Relaxed structures: Al2SiS

The amount of Se in Al2SiS was varied, by putting it in place of one S atom in cells of 64, 40 and 16 atoms. In each cell the atoms and the lattice relaxed.

Al2SiS (I-42d), relaxed in r2SCAN+rVV10 (our DFT code):
{"group": "I-42d", "cell": {"a": 5.533, "c": 11.242}, "sites": [["Al", "8d", 0.2475, 0.75, 0.125], ["S", "4b", 0, 0, 0.5], ["Si", "4a", 0, 0, 0]]}

Se substituting for S in Al2SiS (I-42d), 6.25% Se, relaxed in HSE06 (our DFT code):
{"group": "P-4", "cell": {"a": 11.108, "c": 11.277}, "sites": [["Al", "4h", 0.1233, 0.1252, 0.3752], ["Al", "4h", 0.1235, 0.6241, 0.3759], ["Al", "4h", 0.1249, 0.3737, 0.1249], ["Al", "4h", 0.1252, 0.3767, 0.6247], ["Al", "4h", 0.1267, 0.6246, 0.8751], ["Al", "4h", 0.1299, 0.8693, 0.1295], ["Al", "4h", 0.3745, 0.3757, 0.8749], ["Al", "4h", 0.375, 0.6236, 0.6249], ["S", "1c", 0.5, 0.5, 0], ["S", "2g", 0, 0.5, 0.9998], ["S", "4h", 0.0002, 0.7488, 0.7489], ["S", "4h", 0.25, 0.7499, 0.5001], ["S", "4h", 0.25, 0.4998, 0.2503], ["Se", "1a", 0, 0, 0], ["Si", "1b", 0, 0, 0.5], ["Si", "1d", 0.5, 0.5, 0.5], ["Si", "2g", 0, 0.5, 0.5008], ["Si", "4h", 0, 0.2515, 0.2512], ["Si", "4h", 0.2503, 0.4999, 0.7499], ["Si", "4h", 0.2516, 0.2516, 0.0002]]}

Se substituting for S in Al2SiS (I-42d), 6.25% Se, relaxed in PBEsol (our DFT code):
{"group": "P-4", "cell": {"a": 11.089, "c": 11.251}, "sites": [["Al", "4h", 0.1239, 0.1251, 0.3751], ["Al", "4h", 0.1241, 0.6241, 0.3759], ["Al", "4h", 0.1249, 0.3744, 0.1249], ["Al", "4h", 0.1253, 0.3761, 0.6247], ["Al", "4h", 0.1261, 0.6246, 0.875], ["Al", "4h", 0.13, 0.8697, 0.1296], ["Al", "4h", 0.375, 0.6241, 0.6249], ["Al", "4h", 0.3752, 0.3757, 0.8749], ["S", "1c", 0.5, 0.5, 0], ["S", "2g", 0, 0.5, 0.9998], ["S", "4h", 0.0003, 0.7488, 0.7488], ["S", "4h", 0.2499, 0.7499, 0.5001], ["S", "4h", 0.25, 0.4999, 0.2503], ["Se", "1a", 0, 0, 0], ["Si", "1b", 0, 0, 0.5], ["Si", "1d", 0.5, 0.5, 0.5], ["Si", "2g", 0, 0.5, 0.5008], ["Si", "4h", 0.0001, 0.2516, 0.2512], ["Si", "4h", 0.2503, 0.4998, 0.7499], ["Si", "4h", 0.2517, 0.2517, 0.0003]]}

Se substituting for S in Al2SiS (I-42d), 6.25% Se, relaxed in r2SCAN (our DFT code):
{"group": "P-4", "cell": {"a": 11.11, "c": 11.282}, "sites": [["Al", "4h", 0.1231, 0.1252, 0.3751], ["Al", "4h", 0.1233, 0.6241, 0.3759], ["Al", "4h", 0.1249, 0.3736, 0.1249], ["Al", "4h", 0.1252, 0.3769, 0.6247], ["Al", "4h", 0.1269, 0.6246, 0.8751], ["Al", "4h", 0.1298, 0.8691, 0.1295], ["Al", "4h", 0.3743, 0.3757, 0.8749], ["Al", "4h", 0.375, 0.6234, 0.6249], ["S", "1c", 0.5, 0.5, 0], ["S", "2g", 0, 0.5, 0.9998], ["S", "4h", 0.0002, 0.7489, 0.7489], ["S", "4h", 0.25, 0.7499, 0.5001], ["S", "4h", 0.25, 0.4999, 0.2503], ["Se", "1a", 0, 0, 0], ["Si", "1b", 0, 0, 0.5], ["Si", "1d", 0.5, 0.5, 0.5], ["Si", "2g", 0, 0.5, 0.5008], ["Si", "4h", 0.0001, 0.2515, 0.2512], ["Si", "4h", 0.2503, 0.4999, 0.7499], ["Si", "4h", 0.2515, 0.2516, 0.0002]]}

Se substituting for S in Al2SiS (I-42d), 6.25% Se, relaxed in r2SCAN+rVV10 (our DFT code):
{"group": "P-4", "cell": {"a": 11.085, "c": 11.259}, "sites": [["Al", "4h", 0.1234, 0.1252, 0.3751], ["Al", "4h", 0.1236, 0.6241, 0.3759], ["Al", "4h", 0.1249, 0.3739, 0.1249], ["Al", "4h", 0.1252, 0.3766, 0.6247], ["Al", "4h", 0.1266, 0.6246, 0.875], ["Al", "4h", 0.1298, 0.8693, 0.1295], ["Al", "4h", 0.3746, 0.3757, 0.8749], ["Al", "4h", 0.375, 0.6237, 0.6249], ["S", "1c", 0.5, 0.5, 0], ["S", "2g", 0, 0.5, 0.9998], ["S", "4h", 0.0002, 0.7488, 0.7489], ["S", "4h", 0.25, 0.7499, 0.5001], ["S", "4h", 0.25, 0.4999, 0.2503], ["Se", "1a", 0, 0, 0], ["Si", "1b", 0, 0, 0.5], ["Si", "1d", 0.5, 0.5, 0.5], ["Si", "2g", 0, 0.5, 0.5008], ["Si", "4h", 0.0001, 0.2515, 0.2512], ["Si", "4h", 0.2503, 0.4999, 0.7499], ["Si", "4h", 0.2516, 0.2516, 0.0002]]}

Se substituting for S in Al2SiS (I-42d), 6.25% Se, relaxed in LDA (CP2K):
{"group": "P-4", "cell": {"a": 10.998, "c": 11.148}, "sites": [["Al", "4h", 0.1236, 0.1251, 0.3751], ["Al", "4h", 0.1238, 0.6241, 0.3759], ["Al", "4h", 0.1249, 0.3741, 0.1249], ["Al", "4h", 0.1252, 0.3764, 0.6247], ["Al", "4h", 0.1264, 0.6246, 0.875], ["Al", "4h", 0.1299, 0.8694, 0.1295], ["Al", "4h", 0.3749, 0.3757, 0.8749], ["Al", "4h", 0.375, 0.6238, 0.6249], ["S", "1c", 0.5, 0.5, 0], ["S", "2g", 0, 0.5, 0.9998], ["S", "4h", 0.0002, 0.7488, 0.7488], ["S", "4h", 0.25, 0.7499, 0.5001], ["S", "4h", 0.25, 0.4999, 0.2503], ["Se", "1a", 0, 0, 0], ["Si", "1b", 0, 0, 0.5], ["Si", "1d", 0.5, 0.5, 0.5], ["Si", "2g", 0, 0.5, 0.5008], ["Si", "4h", 0.0001, 0.2515, 0.2512], ["Si", "4h", 0.2503, 0.4999, 0.7499], ["Si", "4h", 0.2516, 0.2517, 0.0003]]}

Se substituting for S in Al2SiS (I-42d), 10% Se, relaxed in HSE06 (our DFT code):
{"group": "I-4", "cell": {"a": 12.431, "c": 11.287}, "sites": [["Al", "8g", 0.0497, 0.3507, 0.8745], ["Al", "8g", 0.0502, 0.35, 0.3763], ["Al", "8g", 0.0508, 0.8515, 0.6249], ["Al", "8g", 0.0514, 0.8435, 0.13], ["Al", "8g", 0.2479, 0.7511, 0.876], ["S", "2c", 0, 0.5, 0.25], ["S", "8g", 0.1007, 0.201, 0.7482], ["S", "8g", 0.1008, 0.7005, 0.5004], ["Se", "2a", 0, 0, 0], ["Si", "2b", 0, 0, 0.5], ["Si", "2d", 0, 0.5, 0.75], ["Si", "8g", 0.0992, 0.6985, 0.9995], ["Si", "8g", 0.1007, 0.2013, 0.2516]]}

Se substituting for S in Al2SiS (I-42d), 10% Se, relaxed in PBEsol (our DFT code):
{"group": "I-4", "cell": {"a": 12.41, "c": 11.261}, "sites": [["Al", "8g", 0.0497, 0.3503, 0.3764], ["Al", "8g", 0.0503, 0.3504, 0.8744], ["Al", "8g", 0.0505, 0.8511, 0.6249], ["Al", "8g", 0.0516, 0.8438, 0.1302], ["Al", "8g", 0.2482, 0.7509, 0.8762], ["S", "2c", 0, 0.5, 0.25], ["S", "8g", 0.1008, 0.2011, 0.748], ["S", "8g", 0.1008, 0.7005, 0.5004], ["Se", "2a", 0, 0, 0], ["Si", "2b", 0, 0, 0.5], ["Si", "2d", 0, 0.5, 0.75], ["Si", "8g", 0.0989, 0.6984, 0.9994], ["Si", "8g", 0.1009, 0.2014, 0.2518]]}

Se substituting for S in Al2SiS (I-42d), 10% Se, relaxed in r2SCAN (our DFT code):
{"group": "I-4", "cell": {"a": 12.433, "c": 11.292}, "sites": [["Al", "8g", 0.0495, 0.3508, 0.8745], ["Al", "8g", 0.0504, 0.3499, 0.3763], ["Al", "8g", 0.0508, 0.8517, 0.6249], ["Al", "8g", 0.0512, 0.8434, 0.1299], ["Al", "8g", 0.2477, 0.7512, 0.876], ["S", "2c", 0, 0.5, 0.25], ["S", "8g", 0.1007, 0.201, 0.7482], ["S", "8g", 0.1008, 0.7004, 0.5003], ["Se", "2a", 0, 0, 0], ["Si", "2b", 0, 0, 0.5], ["Si", "2d", 0, 0.5, 0.75], ["Si", "8g", 0.0992, 0.6985, 0.9995], ["Si", "8g", 0.1007, 0.2013, 0.2516]]}

Se substituting for S in Al2SiS (I-42d), 10% Se, relaxed in r2SCAN+rVV10 (our DFT code):
{"group": "I-4", "cell": {"a": 12.405, "c": 11.269}, "sites": [["Al", "8g", 0.0498, 0.3506, 0.8745], ["Al", "8g", 0.0501, 0.35, 0.3763], ["Al", "8g", 0.0507, 0.8515, 0.6249], ["Al", "8g", 0.0513, 0.8436, 0.13], ["Al", "8g", 0.2479, 0.7511, 0.8761], ["S", "2c", 0, 0.5, 0.25], ["S", "8g", 0.1007, 0.201, 0.7482], ["S", "8g", 0.1008, 0.7005, 0.5003], ["Se", "2a", 0, 0, 0], ["Si", "2b", 0, 0, 0.5], ["Si", "2d", 0, 0.5, 0.75], ["Si", "8g", 0.0991, 0.6984, 0.9995], ["Si", "8g", 0.1007, 0.2013, 0.2516]]}

Se substituting for S in Al2SiS (I-42d), 10% Se, relaxed in LDA (CP2K):
{"group": "I-4", "cell": {"a": 12.308, "c": 11.159}, "sites": [["Al", "8g", 0.0499, 0.3502, 0.3764], ["Al", "8g", 0.0501, 0.3505, 0.8744], ["Al", "8g", 0.0506, 0.8513, 0.6249], ["Al", "8g", 0.0514, 0.8436, 0.1301], ["Al", "8g", 0.248, 0.751, 0.8762], ["S", "2c", 0, 0.5, 0.25], ["S", "8g", 0.1008, 0.201, 0.748], ["S", "8g", 0.1008, 0.7005, 0.5004], ["Se", "2a", 0, 0, 0], ["Si", "2b", 0, 0, 0.5], ["Si", "2d", 0, 0.5, 0.75], ["Si", "8g", 0.099, 0.6984, 0.9995], ["Si", "8g", 0.1008, 0.2014, 0.2518]]}

Se substituting for S in Al2SiS (I-42d), 25% Se, relaxed in HSE06 (our DFT code):
16
Lattice="-2.7922 2.7921 -5.661 2.7922 -2.7921 -5.661 -5.5864 -5.5863 0" pbc="T T T"
Si -0.001 -2.793 -8.488
Al -1.395 -1.419 -7.091
Al -4.234 -4.133 -7.027
S 0.008 -5.568 -5.661
Si -2.781 -2.779 -5.661
S -0.009 -0.017 -5.661
Al -4.132 -1.343 -4.285
Al -1.453 1.342 -4.285
Al -4.168 -6.99 -4.24
Al -1.42 -4.181 -4.24
Si -2.794 -5.586 -2.833
Se -5.586 -2.794 -2.83
S -0.001 -2.793 -2.832
Al -4.146 -4.246 -1.366
Al -1.399 -1.374 -1.43
Si -0.013 -0.014 0

Se substituting for S in Al2SiS (I-42d), 25% Se, relaxed in PBEsol (our DFT code):
16
Lattice="-2.7874 2.7874 -5.6465 2.7874 -2.7874 -5.6465 -5.5779 -5.578 0" pbc="T T T"
Se -2.79 -5.577 -8.469
Si -0.001 -2.788 -8.463
Al -1.393 -1.41 -7.073
Al -4.23 -4.132 -7.007
S 0.007 -5.558 -5.647
Si -2.776 -2.775 -5.647
S -0.009 -0.019 -5.647
Al -4.13 -1.339 -4.274
Al -1.446 1.338 -4.274
Al -4.169 -6.98 -4.23
Al -1.41 -4.175 -4.23
Si -2.79 -5.577 -2.829
S -0.001 -2.788 -2.825
Al -4.137 -4.235 -1.361
Al -1.395 -1.379 -1.427
Si -0.013 -0.014 -0.001

Se substituting for S in Al2SiS (I-42d), 25% Se, relaxed in r2SCAN (our DFT code):
16
Lattice="-2.7925 2.7925 -5.6632 2.7925 -2.7925 -5.6632 -5.5873 -5.5872 0" pbc="T T T"
Si -0.001 -2.793 -8.491
Al -1.395 -1.421 -7.094
Al -4.234 -4.131 -7.03
S 0.008 -5.57 -5.664
Si -2.78 -2.78 -5.664
S -0.009 -0.016 -5.664
Al -4.13 -1.344 -4.286
Al -1.456 1.343 -4.286
Al -4.167 -6.991 -4.242
Al -1.422 -4.182 -4.242
Si -2.794 -5.587 -2.835
Se -5.587 -2.794 -2.831
S -0.001 -2.793 -2.833
Al -4.147 -4.249 -1.367
Al -1.399 -1.372 -1.43
Si -0.013 -0.014 0

Se substituting for S in Al2SiS (I-42d), 25% Se, relaxed in LDA (VASP):
16
Lattice="-2.772 2.7719 -5.6133 2.772 -2.7719 -5.6133 -5.5472 -5.547 0" pbc="T T T"
Se -2.774 -5.546 -8.419
Si -0.001 -2.773 -8.413
Al -4.206 -4.111 -6.966
Al -1.385 -1.399 -7.032
S 0.007 -5.527 -5.614
Si -2.76 -2.759 -5.614
S -0.009 -0.018 -5.614
Al -4.149 -6.941 -4.206
Al -1.4 -4.152 -4.206
Al -4.11 -1.332 -4.249
Al -1.436 1.33 -4.249
Si -2.774 -5.546 -2.813
S -0.001 -2.773 -2.809
Al -4.114 -4.21 -1.352
Al -1.388 -1.375 -1.419
Si -0.013 -0.015 -0.001

Se substituting for S in Al2SiS (I-42d), 25% Se, relaxed in r2SCAN+rVV10 (our DFT code):
16
Lattice="-2.7862 2.7861 -5.6511 2.7862 -2.7861 -5.6511 -5.5747 -5.5746 0" pbc="T T T"
Si -0.001 -2.787 -8.472
Al -1.392 -1.415 -7.079
Al -4.225 -4.125 -7.015
S 0.008 -5.557 -5.651
Si -2.774 -2.774 -5.652
S -0.009 -0.016 -5.651
Al -4.123 -1.341 -4.277
Al -1.45 1.34 -4.277
Al -4.161 -6.975 -4.233
Al -1.415 -4.173 -4.233
Si -2.788 -5.574 -2.83
Se -5.574 -2.788 -2.825
S -0.001 -2.787 -2.827
Al -4.137 -4.237 -1.363
Al -1.396 -1.373 -1.428
Si -0.013 -0.014 -0.001
